Orthorhombic La2Lu4IrTe2 from first principles

La2Lu4IrTe2 was derived from La6IrTe2 (P-62m) by replacing 66.7% of the La by Lu in an ordered pattern.

Structure relaxed by PBEsol in our DFT code. Relaxed separately: the hybrid HSE06 (our DFT code), the machine-learned potential MACE-MPA-0 and r2SCAN (our DFT code).

Computing times, on virtual CPUs of a shared AMD EPYC server
Method | k-points | One run
PBEsol (our DFT code) | 4×4×7 | 62 s on 1 CPU
r2SCAN (our DFT code) | 4×4×7 | 59 s on 1 CPU
HSE06 (our DFT code) | 4×4×7 | 70 s on 6 CPUs
MACE-MPA-0 | n/a | under 1 s on 1 CPU
One run is the wall time to compute the 9-atom cell from scratch, at fixed geometry with those k-points, plus any analysis of its bands, orbitals and charges, which differs between methods.

PBEsol: This metal's shear constants change too much with the k-mesh or smearing to give. HSE06 tends to make a metal's bands too wide and its moments too large, so a GGA is often nearer to measurement. The density of states is a broadened average over interpolated bands, and can be 20% or more from the value at the Fermi level itself.

Formation energy (eV/atom): PBEsol gives −0.734, HSE06 gives −0.839, MACE-MPA-0 gives −0.790, r2SCAN gives −0.810
Volume per atom (Å³): PBEsol gives 26.05, HSE06 gives 28.10, MACE-MPA-0 gives 27.75, r2SCAN gives 27.62
Bulk modulus (GPa): HSE06 gives 53, MACE-MPA-0 gives 60
Density of states within 0.4 eV of E_F (states/eV per atom): PBEsol gives 0.84, HSE06 gives 0.63, r2SCAN gives 0.79

It has no band gap in PBEsol. It has none in HSE06 either. Local-orbital vdW-DF2 in the program SIESTA disagrees on the volume per atom, giving 30.77 Å³.

At 0 K, MACE-MPA-0 finds no imaginary vibration in a supercell of 18 atoms.

{"space_group": "Amm2 (No. 38)", "abc_angstrom": [3.859, 14.18, 8.567], "angles": [90, 90, 90], "sites": [["Te", "4e", 0.5, 0.3381, 0.0047], ["Lu", "2a", 0, 0, 0.4104], ["Lu", "4d", 0, 0.3056, 0.3042], ["Lu", "2b", 0.5, 0, 0.7492], ["La", "4e", 0.5, 0.1234, 0.1269], ["Ir", "2a", 0, 0, 0.9687]]}